Relaxed structures: CrNiGe

One point defect at a time was put into CrNiGe: Ge-on-Cr antisite; Ni vacancy. The perfect cell has 24 atoms. Its lattice was held, and the atoms relaxed.

A neutral Ge-on-Cr antisite in CrNiGe (Cmcm), 24-atom cell, spin-polarized, relaxed in PBEsol:
{"group": "C2/m", "cell": {"a": 10.261, "b": 8.153, "c": 6.981, "beta": 90.0}, "sites": [["Cr", "2b", 0, 0.5, 0], ["Cr", "4f", 0.25, 0.25, 0.5], ["Cr", "4h", 0, 0.2438, 0.5], ["Cr", "4i", 0.245, 0, 0.0035], ["Ge", "2a", 0, 0, 0], ["Ge", "4i", 0.124, 0.5, 0.3292], ["Ge", "4i", 0.1292, 0, 0.3434], ["Ge", "8j", 0.1299, 0.258, 0.8301], ["Ni", "4i", 0.1231, 0.5, 0.6585], ["Ni", "4i", 0.1292, 0, 0.6751], ["Ni", "8j", 0.125, 0.2509, 0.1674]]}

A neutral Ni vacancy in CrNiGe (Cmcm), 24-atom cell, spin-polarized, relaxed in PBEsol:
{"group": "Cmm2", "cell": {"a": 8.153, "b": 10.261, "c": 6.981}, "sites": [["Cr", "4e", 0, 0.1235, 0.9974], ["Cr", "4e", 0, 0.3774, 0.0024], ["Cr", "8f", 0.2485, 0.1223, 0.4996], ["Ge", "2a", 0, 0, 0.357], ["Ge", "2b", 0, 0.5, 0.333], ["Ge", "4c", 0.25, 0.25, 0.166], ["Ge", "4d", 0.2373, 0, 0.8255], ["Ge", "4e", 0, 0.2588, 0.6651], ["Ni", "2b", 0, 0.5, 0.67], ["Ni", "4c", 0.25, 0.25, 0.83], ["Ni", "4d", 0.247, 0, 0.1663], ["Ni", "4e", 0, 0.2445, 0.3345]]}
